Relaxed structures: In4P3As

One point defect at a time was put into In4P3As: P vacancy (site 2 of 2); As vacancy. The perfect cell has 32 atoms. Its lattice was held, and the atoms relaxed.

A neutral P vacancy (site 2 of 2) in In4P3As (I-42m), 32-atom cell, relaxed in r2SCAN (VASP):
{"group": "I-4", "cell": {"a": 8.421, "c": 23.824}, "sites": [["As", "8g", 0.2444, 0.754, 0.6231], ["In", "8g", 0.005, 0.2356, 0.5543], ["In", "8g", 0.0053, 0.25, 0.0623], ["In", "8g", 0.0054, 0.7525, 0.3108], ["In", "8g", 0.0057, 0.7449, 0.8142], ["P", "2a", 0, 0, 0], ["P", "2c", 0, 0.5, 0.25], ["P", "2d", 0, 0.5, 0.75], ["P", "4e", 0, 0, 0.2468], ["P", "4f", 0, 0.5, 0.0012], ["P", "8g", 0.2442, 0.2458, 0.623]]}

A neutral P vacancy (site 2 of 2) in In4P3As (I-42m), 32-atom cell, relaxed in PBEsol (VASP):
{"group": "I-4", "cell": {"a": 8.388, "c": 23.718}, "sites": [["As", "8g", 0.2438, 0.7547, 0.6229], ["In", "8g", 0.005, 0.2329, 0.5535], ["In", "8g", 0.0056, 0.2503, 0.0623], ["In", "8g", 0.0057, 0.7531, 0.3105], ["In", "8g", 0.0061, 0.7441, 0.8146], ["P", "2a", 0, 0, 0], ["P", "2c", 0, 0.5, 0.25], ["P", "2d", 0, 0.5, 0.75], ["P", "4e", 0, 0, 0.2461], ["P", "4f", 0, 0.5, 0.001], ["P", "8g", 0.2433, 0.2449, 0.6227]]}

A neutral As vacancy in In4P3As (I-42m), 32-atom cell, relaxed in r2SCAN (VASP):
{"group": "I-4m2", "cell": {"a": 8.421, "c": 23.824}, "sites": [["As", "2b", 0, 0, 0.5], ["As", "2c", 0, 0.5, 0.25], ["As", "2d", 0, 0.5, 0.75], ["In", "8i", 0, 0.238, 0.0561], ["In", "8i", 0, 0.2418, 0.8126], ["In", "8i", 0, 0.2503, 0.3165], ["In", "8i", 0, 0.2558, 0.5642], ["P", "4e", 0, 0, 0.2536], ["P", "4f", 0, 0.5, 0.5008], ["P", "16j", 0.2444, 0.2452, 0.1229]]}

A neutral As vacancy in In4P3As (I-42m), 32-atom cell, relaxed in PBEsol (VASP):
{"group": "I-4m2", "cell": {"a": 8.388, "c": 23.718}, "sites": [["As", "2b", 0, 0, 0.5], ["As", "2c", 0, 0.5, 0.25], ["As", "2d", 0, 0.5, 0.75], ["In", "8i", 0, 0.2358, 0.0553], ["In", "8i", 0, 0.241, 0.8125], ["In", "8i", 0, 0.2508, 0.317], ["In", "8i", 0, 0.2563, 0.5643], ["P", "4e", 0, 0, 0.2542], ["P", "4f", 0, 0.5, 0.5007], ["P", "16j", 0.2435, 0.2445, 0.1226]]}
